Relaxed structures: CaAuAs

The crystal structure of CaAuAs was changed from P-6m2 to I41md, P4/nmm or P-62m. The composition was held, and the atoms and the lattice relaxed within each structure's symmetry.

CaAuAs (P-6m2), relaxed in PBEsol+D3(BJ) (Quantum ESPRESSO):
{"group": "P-6m2", "cell": {"a": 4.301, "c": 3.939}, "sites": [["As", "1f", "2/3", "1/3", 0.5], ["Au", "1d", "1/3", "2/3", 0.5], ["Ca", "1a", 0, 0, 0]]}

CaAuAs (P-6m2), relaxed in mBEEF (VASP):
{"group": "P-6m2", "cell": {"a": 4.334, "c": 4.208}, "sites": [["As", "1f", "2/3", "1/3", 0.5], ["Au", "1d", "1/3", "2/3", 0.5], ["Ca", "1a", 0, 0, 0]]}

CaAuAs (I41md), relaxed in r2SCAN (VASP):
{"group": "I4_1md", "cell": {"a": 4.241, "c": 15.368}, "sites": [["As", "4a", 0, 0, 0.1681], ["Au", "4a", 0, 0, 0.3316], ["Ca", "4a", 0, 0, 0.7496]]}

CaAuAs (I41md), relaxed in mBEEF (VASP):
{"group": "I4_1md", "cell": {"a": 4.278, "c": 15.095}, "sites": [["As", "4a", 0, 0, 0.1665], ["Au", "4a", 0, 0, 0.3326], ["Ca", "4a", 0, 0, 0.7501]]}

CaAuAs (P4/nmm), relaxed in PBEsol (VASP):
{"group": "P4/nmm", "origin": 2, "cell": {"a": 4.251, "c": 7.056}, "sites": [["As", "2c", 0.25, 0.25, 0.2547], ["Au", "2a", 0.25, 0.75, 0], ["Ca", "2c", 0.25, 0.25, 0.6805]]}

CaAuAs (P4/nmm), relaxed in mBEEF (VASP):
{"group": "P4/nmm", "origin": 2, "cell": {"a": 4.33, "c": 7.016}, "sites": [["As", "2c", 0.25, 0.25, 0.2464], ["Au", "2a", 0.25, 0.75, 0], ["Ca", "2c", 0.25, 0.25, 0.6834]]}

CaAuAs (P-62m), relaxed in r2SCAN (VASP):
{"group": "P-62m", "cell": {"a": 7.188, "c": 4.248}, "sites": [["As", "1a", 0, 0, 0], ["As", "2d", "1/3", "2/3", 0.5], ["Au", "3g", 0, 0.2627, 0.5], ["Ca", "3f", 0, 0.5924, 0]]}

CaAuAs (P-62m), relaxed in PBEsol+D3(BJ) (Quantum ESPRESSO):
{"group": "P-62m", "cell": {"a": 6.979, "c": 4.158}, "sites": [["As", "1a", 0, 0, 0], ["As", "2d", "1/3", "2/3", 0.5], ["Au", "3g", 0, 0.2576, 0.5], ["Ca", "3f", 0, 0.5887, 0]]}

CaAuAs (P-62m), relaxed in mBEEF (VASP):
{"group": "P-62m", "cell": {"a": 7.154, "c": 4.256}, "sites": [["As", "1a", 0, 0, 0], ["As", "2d", "1/3", "2/3", 0.5], ["Au", "3g", 0, 0.2609, 0.5], ["Ca", "3f", 0, 0.5931, 0]]}
